Relaxed structures: V4Co5Sb5

In V4Co5Sb5, one V atom in 8 was replaced by Zr, Mo or Hf. All runs used one cell of 28 atoms, in which the atoms and the lattice relaxed.

V4Co5Sb5 (I-4), relaxed in r2SCAN+rVV10:
{"group": "I-4", "cell": {"a": 8.997, "c": 5.73}, "sites": [["Co", "2a", 0, 0, 0], ["Co", "8g", 0.1072, 0.7148, 0.4729], ["Sb", "2c", 0, 0.5, 0.25], ["Sb", "8g", 0.0884, 0.2174, 0.7607], ["V", "8g", 0.097, 0.2003, 0.2584]]}

Zr substituting for V in V4Co5Sb5 (I-4), 1 in 8, relaxed in r2SCAN:
28
Lattice="4.5492 4.5301 -2.8925 -4.5644 4.5508 2.9013 9.1068 -0.0095 5.783" pbc="T T T"
Sb 2.589 3.738 -1.504
Co 3.576 1.95 -0.165
Co 1.941 5.499 0.147
Sb 1.97 0.796 1.346
V 2.713 3.656 1.408
Sb -0.026 4.579 1.407
Zr 6.373 5.389 1.402
V -0.879 1.836 1.471
Sb 5.339 2.524 1.519
Sb 9.152 4.505 1.465
Sb 3.71 6.482 1.461
V 0.877 7.264 1.518
Co 0.94 2.655 2.648
Co 8.19 6.539 2.804
Co 4.484 4.503 2.957
Co 2.601 7.984 3.006
Co 6.513 0.967 3.058
Sb 2.538 3.75 4.301
Sb 6.52 5.351 4.331
V 7.294 8.192 4.304
Sb 8.289 1.969 4.394
V 5.41 2.73 4.403
V 3.656 6.344 4.386
Sb 9.937 7.128 4.436
Co 5.531 7.122 5.665
Co 9.102 0.006 5.776
Co 7.145 3.561 5.948
V 6.361 5.429 7.187

Zr substituting for V in V4Co5Sb5 (I-4), 1 in 8, relaxed in PBEsol:
28
Lattice="4.5224 4.5011 -2.8713 -4.542 4.5293 2.885 9.057 -0.0108 5.7448" pbc="T T T"
Sb 2.561 3.72 -1.496
Co 3.557 1.94 -0.166
Co 1.925 5.468 0.148
Sb 1.968 0.787 1.337
V 2.702 3.636 1.398
Sb -0.029 4.555 1.402
Zr 6.329 5.359 1.397
V -0.878 1.819 1.463
Sb 5.305 2.503 1.511
Sb 9.097 4.478 1.458
Sb 3.688 6.453 1.457
V 0.866 7.229 1.509
Co 0.936 2.639 2.635
Co 8.141 6.495 2.787
Co 4.461 4.476 2.938
Co 6.477 0.962 3.042
Co 2.589 7.95 2.994
Sb 2.513 3.736 4.274
Sb 6.492 5.313 4.303
V 7.249 8.145 4.282
Sb 8.25 1.965 4.369
V 5.385 2.714 4.372
V 3.636 6.308 4.36
Sb 9.871 7.08 4.414
Co 5.497 7.08 5.626
Co 9.052 0.005 5.74
Co 7.107 3.537 5.913
V 6.32 5.398 7.145

Zr substituting for V in V4Co5Sb5 (I-4), 1 in 8, relaxed in r2SCAN+rVV10:
28
Lattice="4.5331 4.5135 -2.8831 -4.5505 4.5367 2.8922 9.0767 -0.0115 5.7646" pbc="T T T"
Sb 2.574 3.727 -1.499
Co 3.563 1.943 -0.165
Co 1.932 5.48 0.147
Sb 1.969 0.792 1.342
V 2.706 3.644 1.404
Sb -0.027 4.564 1.404
Zr 6.348 5.368 1.398
V -0.876 1.828 1.466
Sb 5.319 2.509 1.514
Sb 9.12 4.488 1.461
Sb 3.697 6.465 1.457
V 0.87 7.242 1.512
Co 0.936 2.647 2.64
Co 8.161 6.514 2.794
Co 4.468 4.486 2.948
Co 6.49 0.963 3.049
Co 2.593 7.959 2.997
Sb 2.523 3.739 4.288
Sb 6.502 5.33 4.317
V 7.269 8.163 4.291
Sb 8.264 1.966 4.38
V 5.392 2.72 4.387
V 3.644 6.32 4.371
Sb 9.901 7.097 4.422
Co 5.512 7.097 5.645
Co 9.072 0.004 5.758
Co 7.122 3.547 5.93
V 6.337 5.409 7.165

Zr substituting for V in V4Co5Sb5 (I-4), 1 in 8, relaxed in HSE06:
28
Lattice="4.5166 4.4939 -2.8695 -4.5412 4.5258 2.8811 9.0457 -0.017 5.7316" pbc="T T T"
Sb 2.562 3.712 -1.502
Co 3.559 1.942 -0.169
Co 1.927 5.454 0.154
Sb 1.965 0.786 1.325
V 2.692 3.625 1.389
Sb -0.034 4.553 1.398
Zr 6.321 5.345 1.38
V -0.879 1.821 1.465
Sb 5.298 2.491 1.52
Sb 9.089 4.464 1.453
Sb 3.681 6.444 1.455
V 0.868 7.22 1.52
Co 0.922 2.63 2.611
Co 8.14 6.499 2.775
Co 4.449 4.471 2.94
Co 6.477 0.941 3.036
Co 2.571 7.923 2.989
Sb 2.5 3.722 4.254
Sb 6.484 5.313 4.286
V 7.246 8.128 4.257
Sb 8.23 1.965 4.363
V 5.368 2.718 4.376
V 3.624 6.286 4.353
Sb 9.864 7.061 4.412
Co 5.48 7.06 5.612
Co 9.041 0.005 5.719
Co 7.084 3.541 5.905
V 6.305 5.394 7.12

Mo substituting for V in V4Co5Sb5 (I-4), 1 in 8, relaxed in r2SCAN:
28
Lattice="4.5201 4.5159 -2.8755 -4.5267 4.5263 2.8814 9.0496 -0.0029 5.7614" pbc="T T T"
Sb 2.557 3.714 -1.499
Co 3.552 1.94 -0.151
Co 7.103 3.544 0.157
Co 1.936 5.482 0.154
Sb 1.948 0.802 1.36
V 2.705 3.643 1.387
Sb -0.005 4.521 1.443
Sb 9.069 4.509 1.443
Mo 6.327 5.4 1.407
V -0.887 1.815 1.485
Sb 5.317 2.537 1.504
Sb 3.688 6.487 1.502
V 0.86 7.228 1.489
Co 0.967 2.583 2.729
Co 8.081 6.459 2.734
Co 4.528 4.523 2.877
Co 6.475 0.969 3.035
Sb 2.574 3.737 4.259
Sb 6.485 5.324 4.289
V 7.243 8.167 4.281
Sb 8.25 1.958 4.386
V 5.412 2.706 4.374
V 3.646 6.34 4.378
Sb 9.849 7.079 4.39
Co 5.489 7.1 5.612
Co 9.037 9.035 5.764
Co 7.107 3.545 5.919
V 6.334 5.396 7.156

Mo substituting for V in V4Co5Sb5 (I-4), 1 in 8, relaxed in PBEsol:
28
Lattice="4.4946 4.4904 -2.861 -4.5016 4.5015 2.8673 8.9984 -0.0031 5.7318" pbc="T T T"
Sb 2.535 3.697 -1.492
Co 3.532 1.927 -0.152
Co 7.064 3.525 0.158
Co 1.922 5.451 0.155
Sb 1.945 0.792 1.352
V 2.692 3.622 1.383
Sb -0.006 4.495 1.437
Sb 9.019 4.484 1.435
Mo 6.288 5.37 1.402
V -0.881 1.801 1.474
Sb 5.282 2.516 1.497
Sb 3.669 6.46 1.495
V 0.853 7.19 1.479
Co 0.962 2.568 2.716
Co 8.035 6.422 2.718
Co 4.503 4.5 2.863
Co 6.438 0.965 3.02
Sb 2.552 3.721 4.237
V 5.382 2.695 4.349
Sb 6.458 5.291 4.267
V 7.205 8.123 4.262
Sb 8.209 1.955 4.364
V 3.626 6.301 4.353
Sb 9.789 7.031 4.368
Co 5.458 7.062 5.582
Co 8.985 8.984 5.734
Co 7.067 3.524 5.889
V 6.295 5.365 7.122

Mo substituting for V in V4Co5Sb5 (I-4), 1 in 8, relaxed in r2SCAN+rVV10:
28
Lattice="4.5054 4.5013 -2.867 -4.5124 4.5121 2.873 9.0206 -0.0032 5.7443" pbc="T T T"
Sb 2.544 3.703 -1.494
Co 3.54 1.933 -0.151
Co 7.081 3.531 0.156
Co 1.928 5.465 0.155
Sb 1.947 0.797 1.356
V 2.698 3.632 1.384
Sb -0.006 4.507 1.439
Sb 9.041 4.494 1.439
Mo 6.305 5.382 1.404
V -0.883 1.808 1.48
Sb 5.298 2.524 1.499
Sb 3.677 6.471 1.497
V 0.856 7.207 1.484
Co 0.964 2.576 2.72
Co 8.055 6.438 2.726
Co 4.513 4.508 2.87
Co 6.453 0.966 3.027
Sb 2.561 3.727 4.248
Sb 6.469 5.305 4.277
V 7.221 8.142 4.269
Sb 8.225 1.956 4.372
V 5.394 2.699 4.36
V 3.635 6.318 4.364
Sb 9.816 7.052 4.376
Co 5.471 7.078 5.595
Co 9.008 9.006 5.747
Co 7.085 3.533 5.902
V 6.312 5.378 7.135

Mo substituting for V in V4Co5Sb5 (I-4), 1 in 8, relaxed in HSE06:
28
Lattice="4.4862 4.4845 -2.8541 -4.4932 4.4948 2.8593 8.9892 -0.0038 5.7288" pbc="T T T"
Sb 2.532 3.691 -1.493
Co 3.528 1.927 -0.151
Co 7.068 3.509 0.18
Co 1.919 5.443 0.159
Sb 1.945 0.774 1.352
V 2.679 3.596 1.374
Sb -0.009 4.485 1.433
Sb 9.008 4.482 1.441
Mo 6.29 5.37 1.395
V -0.885 1.8 1.472
Sb 5.275 2.523 1.506
Sb 3.666 6.435 1.499
V 0.865 7.163 1.478
Co 0.958 2.557 2.702
Co 8.031 6.422 2.711
Co 4.496 4.494 2.878
Co 6.439 0.963 3.025
Sb 2.542 3.714 4.227
Sb 6.45 5.289 4.254
V 7.198 8.116 4.257
Sb 8.199 1.965 4.363
V 5.38 2.693 4.353
V 3.62 6.291 4.353
Sb 9.778 7.021 4.371
Co 5.452 7.054 5.566
Co 7.049 3.53 5.885
V 6.293 5.362 7.113
Co 4.482 4.496 8.57

Hf substituting for V in V4Co5Sb5 (I-4), 1 in 8, relaxed in r2SCAN:
28
Lattice="4.5473 4.5283 -2.8898 -4.5599 4.5471 2.8995 9.0989 -0.0064 5.7763" pbc="T T T"
Sb 2.585 3.738 -1.504
Co 3.572 1.951 -0.163
Co 1.94 5.499 0.147
Sb 1.972 0.796 1.355
V 2.712 3.654 1.404
Sb -0.024 4.575 1.407
Hf 6.367 5.39 1.404
V -0.879 1.834 1.471
Sb 5.339 2.533 1.516
Sb 9.135 4.508 1.459
Sb 3.714 6.477 1.461
V 0.878 7.259 1.515
Co 0.942 2.651 2.652
Co 8.181 6.533 2.8
Co 4.487 4.504 2.951
Co 2.603 7.983 3.004
Co 6.507 0.967 3.054
Sb 2.538 3.743 4.296
Sb 6.516 5.349 4.32
V 7.287 8.19 4.301
Sb 8.283 1.971 4.388
V 5.408 2.728 4.398
V 3.655 6.339 4.382
Sb 9.927 7.127 4.429
Co 5.527 7.12 5.655
Co 9.097 0.012 5.773
Co 7.139 3.562 5.94
V 6.357 5.43 7.181

Hf substituting for V in V4Co5Sb5 (I-4), 1 in 8, relaxed in PBEsol:
28
Lattice="4.5203 4.4999 -2.8699 -4.5385 4.5268 2.8835 9.0507 -0.0094 5.7407" pbc="T T T"
Sb 2.558 3.72 -1.496
Co 3.554 1.94 -0.164
Co 1.925 5.466 0.149
Sb 1.97 0.786 1.343
V 2.7 3.634 1.396
Sb -0.028 4.552 1.404
Hf 6.324 5.359 1.397
V -0.877 1.817 1.463
Sb 5.305 2.51 1.509
Sb 9.083 4.48 1.453
Sb 3.692 6.449 1.457
V 0.867 7.225 1.506
Co 0.938 2.634 2.637
Co 8.132 6.49 2.781
Co 4.463 4.477 2.933
Co 6.471 0.961 3.039
Co 2.589 7.948 2.992
Sb 2.512 3.731 4.27
Sb 6.487 5.312 4.295
V 7.243 8.143 4.279
Sb 8.245 1.965 4.366
V 5.382 2.713 4.368
V 3.634 6.304 4.358
Sb 9.864 7.078 4.408
Co 5.493 7.08 5.619
Co 9.047 0.007 5.738
Co 7.102 3.538 5.908
V 6.317 5.397 7.141

Hf substituting for V in V4Co5Sb5 (I-4), 1 in 8, relaxed in r2SCAN+rVV10:
28
Lattice="4.5314 4.5123 -2.8808 -4.5465 4.5339 2.8912 9.0685 -0.0084 5.7575" pbc="T T T"
Sb 2.571 3.727 -1.499
Co 3.56 1.944 -0.164
Co 1.931 5.481 0.147
Sb 1.971 0.792 1.351
V 2.704 3.643 1.4
Sb -0.025 4.561 1.405
Hf 6.342 5.37 1.399
V -0.876 1.826 1.466
Sb 5.32 2.519 1.511
Sb 9.103 4.492 1.454
Sb 3.701 6.461 1.456
V 0.871 7.238 1.51
Co 0.938 2.642 2.644
Co 8.152 6.508 2.79
Co 4.47 4.488 2.942
Co 6.483 0.962 3.045
Co 2.593 7.959 2.995
Sb 2.522 3.732 4.283
Sb 6.498 5.329 4.306
V 7.262 8.162 4.288
Sb 8.257 1.968 4.374
V 5.39 2.719 4.383
V 3.642 6.316 4.368
Sb 9.891 7.098 4.415
Co 5.506 7.096 5.636
Co 9.067 0.009 5.754
Co 7.116 3.549 5.921
V 6.333 5.41 7.159

Hf substituting for V in V4Co5Sb5 (I-4), 1 in 8, relaxed in HSE06:
28
Lattice="4.5144 4.4932 -2.8682 -4.538 4.5241 2.8798 9.0408 -0.0162 5.7298" pbc="T T T"
Sb 2.561 3.711 -1.501
Co 3.557 1.943 -0.167
Co 1.928 5.452 0.156
Sb 1.966 0.784 1.331
V 2.691 3.624 1.388
Sb 9.077 4.465 1.45
Sb -0.033 4.552 1.4
Hf 6.317 5.346 1.382
V -0.879 1.819 1.465
Sb 5.299 2.498 1.52
Sb 3.685 6.44 1.454
V 0.87 7.216 1.518
Co 0.923 2.627 2.613
Co 8.133 6.497 2.77
Co 4.45 4.471 2.938
Co 6.471 0.941 3.035
Co 2.573 7.92 2.986
Sb 2.498 3.719 4.251
Sb 6.48 5.313 4.281
V 7.241 8.128 4.255
Sb 8.225 1.965 4.362
V 5.366 2.718 4.374
V 3.622 6.283 4.353
Sb 9.858 7.06 4.41
Co 5.477 7.06 5.607
Co 9.038 0.006 5.719
Co 7.08 3.543 5.902
V 6.303 5.394 7.118
